Orthorhombic AuAg2Sn3 from first principles

This crystal was built from AuAg2In3 (Fmm2; itself made from AgIn2 by substitution) by replacing In by Sn.

PBEsol: plane-wave DFT (VASP), gave the structure
MACE-MPA-0: machine-learned potential, relaxed for itself

Computing times, on virtual CPUs of a shared server
Method | k-points | One run
PBEsol (VASP) | 8×8×8 | 3.5 min on 1 CPU
LAK (VASP) | 8×8×8 | 9.1 min on 2 CPUs
MACE-MPA-0 | n/a | under 1 s on 1 CPU
One run is the wall time to compute the 6-atom cell from scratch, at fixed geometry with those k-points, plus any analysis of its bands, orbitals and charges, which differs between methods.

The density of states is a broadened average over interpolated bands, and can be 20% or more from the value at the Fermi level itself. In a related crystal, the density of states at E_F still moved on a denser k-mesh.

The crystal is orthorhombic (Fmm2). Its primitive cell in extended XYZ format, in Å:
6
Lattice="0 4.8026 4.772 2.7718 0 4.772 2.7718 4.8026 0" pbc="T T T"
Ag 4.158 7.204 7.129
Ag 1.386 2.401 2.357
Sn 2.772 6.278 4.762
Sn 2.772 4.803 8.161
Sn 2.772 3.327 4.762
Au 2.772 4.803 1.461

Property | PBEsol | MACE-MPA-0
Formation energy (eV/atom) | −0.015 | 0.005
Volume per atom (Å³) | 21.17 | 22.75
Density of states at E_F (states/eV per atom) | 0.35 | n/a

It has no band gap in PBEsol.

At 0 K, MACE-MPA-0 finds a vibration that is very soft or unstable.